Relaxed structures: Ru2RhPt

In Ru2RhPt, every Ru atom was replaced by Cu or Ir. Each began in the structure of Ru2RhPt, and the atoms and the lattice relaxed within its symmetry.

Ru2RhPt (I4/mmm), relaxed in r2SCAN (our DFT code):
{"group": "I4/mmm", "cell": {"a": 3.797, "c": 7.747}, "sites": [["Pt", "2a", 0, 0, 0], ["Rh", "2b", 0, 0, 0.5], ["Ru", "4d", 0, 0.5, 0.25]]}

Ru2RhPt (I4/mmm), relaxed in PBE (SIESTA):
{"group": "I4/mmm", "cell": {"a": 3.829, "c": 7.797}, "sites": [["Pt", "2a", 0, 0, 0], ["Rh", "2b", 0, 0, 0.5], ["Ru", "4d", 0, 0.5, 0.25]]}

Cu2RhPt (I4/mmm), relaxed in r2SCAN (our DFT code):
{"group": "I4/mmm", "cell": {"a": 3.855, "c": 7.06}, "sites": [["Cu", "4d", 0, 0.5, 0.25], ["Pt", "2a", 0, 0, 0], ["Rh", "2b", 0, 0, 0.5]]}

Cu2RhPt (I4/mmm), relaxed in PBE (SIESTA):
{"group": "I4/mmm", "cell": {"a": 3.863, "c": 7.272}, "sites": [["Cu", "4d", 0, 0.5, 0.25], ["Pt", "2a", 0, 0, 0], ["Rh", "2b", 0, 0, 0.5]]}

Ir2RhPt (I4/mmm), relaxed in r2SCAN (our DFT code):
{"group": "I4/mmm", "cell": {"a": 3.853, "c": 7.724}, "sites": [["Ir", "4d", 0, 0.5, 0.25], ["Pt", "2a", 0, 0, 0], ["Rh", "2b", 0, 0, 0.5]]}

Ir2RhPt (I4/mmm), relaxed in PBE (SIESTA):
{"group": "I4/mmm", "cell": {"a": 3.882, "c": 7.767}, "sites": [["Ir", "4d", 0, 0.5, 0.25], ["Pt", "2a", 0, 0, 0], ["Rh", "2b", 0, 0, 0.5]]}

Cu2RhPt (I4/mmm), held on the lattice of Ru2RhPt, relaxed in PBEsol (our DFT code):
{"group": "I4/mmm", "cell": {"a": 3.782, "c": 7.693}, "sites": [["Cu", "4d", 0, 0.5, 0.25], ["Pt", "2a", 0, 0, 0], ["Rh", "2b", 0, 0, 0.5]]}

Cu2RhPt (I4/mmm), held on the lattice of Ru2RhPt, relaxed in r2SCAN (our DFT code):
{"group": "I4/mmm", "cell": {"a": 3.797, "c": 7.746}, "sites": [["Cu", "4d", 0, 0.5, 0.25], ["Pt", "2a", 0, 0, 0], ["Rh", "2b", 0, 0, 0.5]]}

Cu2RhPt (I4/mmm), held on the lattice of Ru2RhPt, relaxed in PBE (SIESTA):
{"group": "I4/mmm", "cell": {"a": 3.829, "c": 7.797}, "sites": [["Cu", "4d", 0, 0.5, 0.25], ["Pt", "2a", 0, 0, 0], ["Rh", "2b", 0, 0, 0.5]]}
